Relaxed structures: HfTi4Se10

One point defect at a time was put into HfTi4Se10: Ti vacancy (site 2 of 2); Se vacancy (site 2 of 5). The perfect cell has 45 atoms. Its lattice was held, and the atoms relaxed.

HfTi4Se10 (P-3m1), relaxed in PBE+D3(BJ) (GPAW):
{"group": "P-3m1", "cell": {"a": 3.535, "c": 29.372}, "sites": [["Hf", "1b", 0, 0, 0.5], ["Se", "2d", "1/3", "2/3", 0.0465], ["Se", "2d", "1/3", "2/3", 0.2441], ["Se", "2d", "1/3", "2/3", 0.4432], ["Se", "2d", "1/3", "2/3", 0.6516], ["Se", "2d", "1/3", "2/3", 0.8491], ["Ti", "2c", 0, 0, 0.0987], ["Ti", "2c", 0, 0, 0.2963]]}

A neutral Ti vacancy (site 2 of 2) in HfTi4Se10 (P-3m1), 45-atom cell, relaxed in PBE+D3(BJ) (GPAW):
{"group": "P31m", "cell": {"a": 6.122, "c": 29.372}, "sites": [["Hf", "1a", 0, 0, 0.4985], ["Hf", "2b", "1/3", "2/3", 0.4985], ["Se", "3c", 0, 0.3241, 0.147], ["Se", "3c", 0, 0.3326, 0.3442], ["Se", "3c", 0, 0.3333, 0.5554], ["Se", "3c", 0, 0.3333, 0.7576], ["Se", "3c", 0, 0.3351, 0.958], ["Se", "3c", 0, 0.6649, 0.2396], ["Se", "3c", 0, 0.6667, 0.4415], ["Se", "3c", 0, 0.6667, 0.6529], ["Se", "3c", 0, 0.6674, 0.8534], ["Se", "3c", 0, 0.6755, 0.0503], ["Ti", "1a", 0, 0, 0.2919], ["Ti", "1a", 0, 0, 0.7053], ["Ti", "1a", 0, 0, 0.9057], ["Ti", "2b", "1/3", "2/3", 0.0988], ["Ti", "2b", "1/3", "2/3", 0.2922], ["Ti", "2b", "1/3", "2/3", 0.7053], ["Ti", "2b", "1/3", "2/3", 0.9054]]}

A neutral Se vacancy (site 2 of 5) in HfTi4Se10 (P-3m1), 45-atom cell, relaxed in PBE+D3(BJ) (GPAW):
{"group": "P31m", "cell": {"a": 6.122, "c": 29.372}, "sites": [["Hf", "3c", 0, 0.3333, 0.5002], ["Se", "1a", 0, 0, 0.2456], ["Se", "1a", 0, 0, 0.4434], ["Se", "1a", 0, 0, 0.651], ["Se", "1a", 0, 0, 0.8482], ["Se", "2b", "1/3", "2/3", 0.0455], ["Se", "2b", "1/3", "2/3", 0.2448], ["Se", "2b", "1/3", "2/3", 0.4434], ["Se", "2b", "1/3", "2/3", 0.651], ["Se", "2b", "1/3", "2/3", 0.8481], ["Se", "3c", 0, 0.6667, 0.557], ["Se", "3c", 0, 0.6667, 0.7553], ["Se", "3c", 0, 0.6669, 0.3493], ["Se", "3c", 0, 0.6674, 0.9526], ["Se", "3c", 0, 0.6946, 0.1503], ["Ti", "3c", 0, 0.3333, 0.7031], ["Ti", "3c", 0, 0.3339, 0.9], ["Ti", "3c", 0, 0.3343, 0.2975], ["Ti", "3c", 0, 0.3858, 0.1012]]}
